CoAl3 (P-6m2)

The starting structure is that of Al (P6_3/mmc), with 1/4 of the Al replaced by Co in one ordered arrangement.

How was it computed?
PBEsol: plane-wave DFT (Quantum ESPRESSO), gave the structure
PET-OMat-S: machine-learned potential, relaxed for itself
r2SCAN: meta-GGA DFT (VASP), at the PBEsol geometry

Computing times, on virtual CPUs of a shared server
Method | k-points | One run
PBEsol (Quantum ESPRESSO) | 17×17×5 | 2.1 min on 4 CPUs
r2SCAN (VASP) | 17×17×5 | not given
PET-OMat-S | n/a | under 1 s on 1 CPU
One run is the wall time to compute the 4-atom cell from scratch, at fixed geometry with those k-points, plus any analysis of its bands, orbitals and charges, which differs between methods.

A machine-learned potential finds that this structure, once disturbed, distorts and gains at least 30 meV per atom. The density of states is a broadened average over interpolated bands, and can be 20% or more from the value at the Fermi level itself. The Fermi velocity is from interpolated bands, which at times puts it 10 to 20% too low. The spins were started parallel, and another order may lie lower.

Where are the atoms?
The crystal is hexagonal (P-6m2). Its primitive cell in fractional coordinates:
a, b, c = 2.8, 2.8, 8.249 Å; α, β, γ = 90°, 90°, 120°
Al 0.6667 0.3333 0
Al 0.3333 0.6667 0.7167
Al 0.3333 0.6667 0.2833
Co 0.6667 0.3333 0.5

What is known of its stability?
At 0 K, PET-OMat-S finds almost no stiffness against one strain.

What does the calculation predict?
Property | PBEsol | PET-OMat-S | r2SCAN
Formation energy (eV/atom) | −0.119 | −0.136 | n/a
Spin moment per atom (μB) | 0.09 | n/a | 0.16
Volume per atom (Å³) | 14.00 | 14.36 | n/a
Density of states at E_F (states/eV per atom) | 0.60 | n/a | 0.51
Mean Fermi velocity (10⁵ m/s) | 4.0 | n/a | 4.6

It has no band gap in PBEsol.